Trigonal Ba3MnTa2O9 from first principles

The starting structure is that of Ba3CoNb2O9 (C2/m), with Co replaced by Mn, and Nb replaced by Ta.

VASP relaxed the atoms and the lattice in PBE+U, with PBE PAW potentials (O, Mn_pv, Ba_sv_GW, Ta_pv), a 520 eV cutoff, Gaussian smearing of 0.05 eV, U = 3.9 eV on Mn d and 5×5×3 k-points along the computed cell's own vectors. r2SCAN was run once at that geometry, with no U, from the same starting spins. The spins are collinear and spin–orbit coupling is left out, so no moment has an orbital part. An atom's moment is the part within a sphere round it, so the atoms' moments needn't add up to the cell's. In a test, such moments on V to Ni lay typically 0.2 to 0.4 μB from measured ordered moments.

Computing times, on virtual CPUs of a shared Intel Xeon server
Method | k-points | Work | Runs | Total CPU time
PBE+U (VASP) | 5×5×3 | 1 cell of 15 atoms, relaxed | 2 | 10 min
r2SCAN (VASP) | 5×5×3 | 1 cell of 15 atoms, fixed geometry | 1 | 15 min
A total includes any relaxation, mostly from another method's geometry, and further runs for band edges, spin states, other properties or references, whose cells and meshes can differ.

The PBE+U formation energy is against the pure elements, each relaxed by the same method but with no U on Mn. It includes the fitted corrections of Wang et al. (2021) that the Materials Project uses: −0.687 eV for each O and −1.668 eV for each Mn. In a test on known compounds, such values lay typically 0.05 eV per atom from measured enthalpies, and over 0.18 in one case of ten. It doesn't show whether the crystal is stable against other compounds.

The crystal is trigonal (P-3m1). Its 15-atom cell in fractional coordinates:
a, b, c = 5.873, 5.873, 7.232 Å; α, β, γ = 90°, 90°, 60°
O 0.5 0.5 0
O 0 0.5 0
O 0.5 0 0
O 0.826 0.826 0.6801
O 0.174 0.174 0.3199
O 0.348 0.826 0.6801
O 0.174 0.652 0.3199
O 0.652 0.174 0.3199
O 0.826 0.348 0.6801
Mn 0 0 0.5
Ba 0 0 0
Ba 0.3333 0.3333 0.6631
Ba 0.6667 0.6667 0.3369
Ta 0.6667 0.6667 0.8274
Ta 0.3333 0.3333 0.1726

Spin moments in μB, in the same order of atoms:
PBE+U: 0.00 0.00 0.00 0.02 0.02 0.02 0.02 0.02 0.02 4.60 0.00 0.00 0.00 0.03 0.03
r2SCAN: 0.00 0.00 0.00 0.03 0.03 0.03 0.03 0.03 0.03 4.52 0.00 0.00 0.00 0.04 0.04

Net spin moment of the 15-atom cell: PBE+U gives 5.00 μB, r2SCAN gives 5.00 μB
Formation energy: PBE+U gives −3.308 eV/atom
Volume: PBE+U gives 14.40 Å³ per atom

In PBE+U the state given has parallel spins, and a gap at the computed k-points. Its spins started with sizes of 5 μB on Mn. The crystal was relaxed from a start with parallel spins. No other order was tried, so the true one is left open. The relaxation kept the symmetry of the atoms and their starting spins. Any distortions of under 0.02 Å were then averaged out. The crystal started in the space group C2/m and ended in P-3m1.

The measured lattice constant a is 5.8228 Å at 300 K (Mondal et al., 2025), while PBE+U gives 5.873 Å. The measured lattice constant c is 7.1252 Å at 300 K (Mondal et al., 2025), while PBE+U gives 7.232 Å.